Relaxed structures: Hf2Zr2CN3

The amount of O in Hf2Zr2CN3 was varied, by putting it in place of one N atom (next to 3 Hf and 3 Zr) in cells of 32 and 16 atoms. In each cell the atoms and the lattice relaxed.

O substituting for N (next to 3 Hf and 3 Zr) in Hf2Zr2CN3 (R3m), 8.33% O, relaxed in PBE (VASP):
{"group": "R3m", "cell": {"a": 6.508, "c": 31.83}, "sites": [["C", "3a", 0, 0, 0.0015], ["C", "9b", 0, 0.5, 0.0015], ["Hf", "3a", 0, 0, 0.1258], ["Hf", "3a", 0, 0, 0.3748], ["Hf", "9b", 0.0004, 0.5002, 0.3747], ["Hf", "9b", 0.1725, 0.3449, 0.4583], ["N", "3a", 0, 0, 0.2498], ["N", "3a", 0, 0, 0.7511], ["N", "9b", 0.0005, 0.5002, 0.4979], ["N", "9b", 0.0026, 0.5013, 0.2484], ["N", "9b", 0.1679, 0.3358, 0.0855], ["O", "3a", 0, 0, 0.4969], ["Zr", "3a", 0, 0, 0.6255], ["Zr", "3a", 0, 0, 0.8742], ["Zr", "9b", 0.0129, 0.5065, 0.8749], ["Zr", "9b", 0.1669, 0.3338, 0.959]]}

O substituting for N (next to 3 Hf and 3 Zr) in Hf2Zr2CN3 (R3m), 16.7% O, relaxed in PBE (VASP):
16
Lattice="1.6278 -2.8195 0 -3.2557 0 0 -1.6278 0.9398 -21.1933" pbc="T T T"
C 0 -1.88 -21.145
Hf -3.256 0 -19.887
N -1.628 -0.94 -18.493
Hf 0 -1.88 -17.199
N -3.256 0 -15.955
Zr -1.628 -0.94 -14.593
N 0 -1.88 -13.276
Zr -3.256 0 -11.886
C -1.628 -0.94 -10.548
Hf 0 -1.88 -9.266
N -3.256 0 -7.869
Hf -1.628 -0.94 -6.667
O 0 -1.88 -5.398
Zr -3.256 0 -3.941
N -1.628 -0.94 -2.7
Zr 0 -1.88 -1.32

O substituting for N (next to 3 Hf and 3 Zr) in Hf2Zr2CN3 (R3m), 16.7% O, relaxed in r2SCAN (VASP):
16
Lattice="1.622 -2.8094 0 -3.244 0 0 -1.622 0.9365 -21.1339" pbc="T T T"
C 0 -1.873 -21.08
Hf -3.244 0 -19.834
N -1.622 -0.936 -18.438
Hf 0 -1.873 -17.15
N -3.244 0 -15.922
Zr -1.622 -0.936 -14.556
N 0 -1.873 -13.238
Zr -3.244 0 -11.844
C -1.622 -0.936 -10.505
Hf 0 -1.873 -9.233
N -3.244 0 -7.835
Hf -1.622 -0.936 -6.642
O 0 -1.873 -5.401
Zr -3.244 0 -3.945
N -1.622 -0.936 -2.695
Zr 0 -1.873 -1.32
